Relaxed structures: SnGeSeTe

A uniaxial stress strained SnGeSeTe along [0001]. Positive strain is tensile. Indices refer to the conventional cell of the ordered crystal (R3m). The atoms and the rest of the lattice relaxed, so that the only stress is the imposed one.

SnGeSeTe (R3m), relaxed in r2SCAN+rVV10 (our DFT code):
{"group": "R3m", "cell": {"a": 4.189, "c": 43.067}, "sites": [["Ge", "3a", 0, 0, 0.0089], ["Ge", "3a", 0, 0, 0.7488], ["Se", "3a", 0, 0, 0.371], ["Se", "3a", 0, 0, 0.6309], ["Sn", "3a", 0, 0, 0.2637], ["Sn", "3a", 0, 0, 0.5038], ["Te", "3a", 0, 0, 0.1165], ["Te", "3a", 0, 0, 0.8773]]}

SnGeSeTe (R3m), relaxed in rVV10 (our DFT code):
{"group": "R3m", "cell": {"a": 4.285, "c": 44.063}, "sites": [["Ge", "3a", 0, 0, 0.0089], ["Ge", "3a", 0, 0, 0.7491], ["Se", "3a", 0, 0, 0.3711], ["Se", "3a", 0, 0, 0.6307], ["Sn", "3a", 0, 0, 0.2636], ["Sn", "3a", 0, 0, 0.5039], ["Te", "3a", 0, 0, 0.1167], ["Te", "3a", 0, 0, 0.877]]}

SnGeSeTe (R3m), relaxed in LDA (CP2K):
{"group": "R3m", "cell": {"a": 4.146, "c": 41.742}, "sites": [["Ge", "3a", 0, 0, 0.0081], ["Ge", "3a", 0, 0, 0.7473], ["Se", "3a", 0, 0, 0.3718], ["Se", "3a", 0, 0, 0.6324], ["Sn", "3a", 0, 0, 0.2635], ["Sn", "3a", 0, 0, 0.5029], ["Te", "3a", 0, 0, 0.1168], ["Te", "3a", 0, 0, 0.8781]]}

SnGeSeTe (R3m), +1% uniaxial strain along [0001], relaxed in r2SCAN+rVV10 (our DFT code):
{"group": "R3m", "cell": {"a": 4.18, "c": 43.523}, "sites": [["Ge", "3a", 0, 0, 0.251], ["Ge", "3a", 0, 0, 0.9909], ["Se", "3a", 0, 0, 0.3692], ["Se", "3a", 0, 0, 0.6292], ["Sn", "3a", 0, 0, 0.496], ["Sn", "3a", 0, 0, 0.7361], ["Te", "3a", 0, 0, 0.1228], ["Te", "3a", 0, 0, 0.8837]]}

SnGeSeTe (R3m), +1% uniaxial strain along [0001], relaxed in rVV10 (our DFT code):
{"group": "R3m", "cell": {"a": 4.275, "c": 44.504}, "sites": [["Ge", "3a", 0, 0, 0.0091], ["Ge", "3a", 0, 0, 0.7493], ["Se", "3a", 0, 0, 0.3709], ["Se", "3a", 0, 0, 0.6305], ["Sn", "3a", 0, 0, 0.2638], ["Sn", "3a", 0, 0, 0.5041], ["Te", "3a", 0, 0, 0.1165], ["Te", "3a", 0, 0, 0.8769]]}

SnGeSeTe (R3m), +1% uniaxial strain along [0001], relaxed in LDA (CP2K):
{"group": "R3m", "cell": {"a": 4.136, "c": 42.161}, "sites": [["Ge", "3a", 0, 0, 0.0083], ["Ge", "3a", 0, 0, 0.7475], ["Se", "3a", 0, 0, 0.3717], ["Se", "3a", 0, 0, 0.6322], ["Sn", "3a", 0, 0, 0.2636], ["Sn", "3a", 0, 0, 0.5032], ["Te", "3a", 0, 0, 0.1166], ["Te", "3a", 0, 0, 0.8779]]}

SnGeSeTe (R3m), +2% uniaxial strain along [0001], relaxed in r2SCAN+rVV10 (our DFT code):
{"group": "R3m", "cell": {"a": 4.171, "c": 43.954}, "sites": [["Ge", "3a", 0, 0, 0.0092], ["Ge", "3a", 0, 0, 0.7492], ["Se", "3a", 0, 0, 0.3707], ["Se", "3a", 0, 0, 0.6305], ["Sn", "3a", 0, 0, 0.264], ["Sn", "3a", 0, 0, 0.5043], ["Te", "3a", 0, 0, 0.1161], ["Te", "3a", 0, 0, 0.877]]}

SnGeSeTe (R3m), +2% uniaxial strain along [0001], relaxed in rVV10 (our DFT code):
{"group": "R3m", "cell": {"a": 4.265, "c": 44.945}, "sites": [["Ge", "3a", 0, 0, 0.0092], ["Ge", "3a", 0, 0, 0.7494], ["Se", "3a", 0, 0, 0.3708], ["Se", "3a", 0, 0, 0.6304], ["Sn", "3a", 0, 0, 0.2639], ["Sn", "3a", 0, 0, 0.5043], ["Te", "3a", 0, 0, 0.1164], ["Te", "3a", 0, 0, 0.8767]]}

SnGeSeTe (R3m), +2% uniaxial strain along [0001], relaxed in LDA (CP2K):
{"group": "R3m", "cell": {"a": 4.126, "c": 42.578}, "sites": [["Ge", "3a", 0, 0, 0.2522], ["Ge", "3a", 0, 0, 0.9915], ["Se", "3a", 0, 0, 0.368], ["Se", "3a", 0, 0, 0.6285], ["Sn", "3a", 0, 0, 0.4966], ["Sn", "3a", 0, 0, 0.7363], ["Te", "3a", 0, 0, 0.1223], ["Te", "3a", 0, 0, 0.8835]]}

SnGeSeTe (R3m), +3% uniaxial strain along [0001], relaxed in r2SCAN+rVV10 (our DFT code):
{"group": "R3m", "cell": {"a": 4.163, "c": 44.385}, "sites": [["Ge", "3a", 0, 0, 0.0093], ["Ge", "3a", 0, 0, 0.7493], ["Se", "3a", 0, 0, 0.3705], ["Se", "3a", 0, 0, 0.6304], ["Sn", "3a", 0, 0, 0.2641], ["Sn", "3a", 0, 0, 0.5045], ["Te", "3a", 0, 0, 0.1159], ["Te", "3a", 0, 0, 0.8769]]}

SnGeSeTe (R3m), +3% uniaxial strain along [0001], relaxed in rVV10 (our DFT code):
{"group": "R3m", "cell": {"a": 4.257, "c": 45.386}, "sites": [["Ge", "3a", 0, 0, 0.2504], ["Ge", "3a", 0, 0, 0.9906], ["Se", "3a", 0, 0, 0.3698], ["Se", "3a", 0, 0, 0.6294], ["Sn", "3a", 0, 0, 0.4956], ["Sn", "3a", 0, 0, 0.736], ["Te", "3a", 0, 0, 0.1235], ["Te", "3a", 0, 0, 0.8838]]}

SnGeSeTe (R3m), +3% uniaxial strain along [0001], relaxed in LDA (CP2K):
{"group": "R3m", "cell": {"a": 4.117, "c": 42.995}, "sites": [["Ge", "3a", 0, 0, 0.0086], ["Ge", "3a", 0, 0, 0.7479], ["Se", "3a", 0, 0, 0.3713], ["Se", "3a", 0, 0, 0.6318], ["Sn", "3a", 0, 0, 0.2639], ["Sn", "3a", 0, 0, 0.5036], ["Te", "3a", 0, 0, 0.1163], ["Te", "3a", 0, 0, 0.8775]]}

SnGeSeTe (R3m), +3% uniaxial strain along [0001], other dimensions held, relaxed in r2SCAN+rVV10 (our DFT code):
{"group": "R3m", "cell": {"a": 4.188, "c": 44.385}, "sites": [["Ge", "3a", 0, 0, 0.0095], ["Ge", "3a", 0, 0, 0.7495], ["Se", "3a", 0, 0, 0.3704], ["Se", "3a", 0, 0, 0.6302], ["Sn", "3a", 0, 0, 0.2642], ["Sn", "3a", 0, 0, 0.5046], ["Te", "3a", 0, 0, 0.1159], ["Te", "3a", 0, 0, 0.8767]]}

SnGeSeTe (R3m), +3% uniaxial strain along [0001], other dimensions held, relaxed in rVV10 (our DFT code):
{"group": "R3m", "cell": {"a": 4.285, "c": 45.386}, "sites": [["Ge", "3a", 0, 0, 0.0095], ["Ge", "3a", 0, 0, 0.7498], ["Se", "3a", 0, 0, 0.3705], ["Se", "3a", 0, 0, 0.63], ["Sn", "3a", 0, 0, 0.2641], ["Sn", "3a", 0, 0, 0.5045], ["Te", "3a", 0, 0, 0.1162], ["Te", "3a", 0, 0, 0.8764]]}

SnGeSeTe (R3m), +3% uniaxial strain along [0001], other dimensions held, relaxed in LDA (CP2K):
{"group": "R3m", "cell": {"a": 4.147, "c": 42.995}, "sites": [["Ge", "3a", 0, 0, 0.2519], ["Ge", "3a", 0, 0, 0.9913], ["Se", "3a", 0, 0, 0.3684], ["Se", "3a", 0, 0, 0.6288], ["Sn", "3a", 0, 0, 0.4963], ["Sn", "3a", 0, 0, 0.736], ["Te", "3a", 0, 0, 0.1226], ["Te", "3a", 0, 0, 0.8838]]}
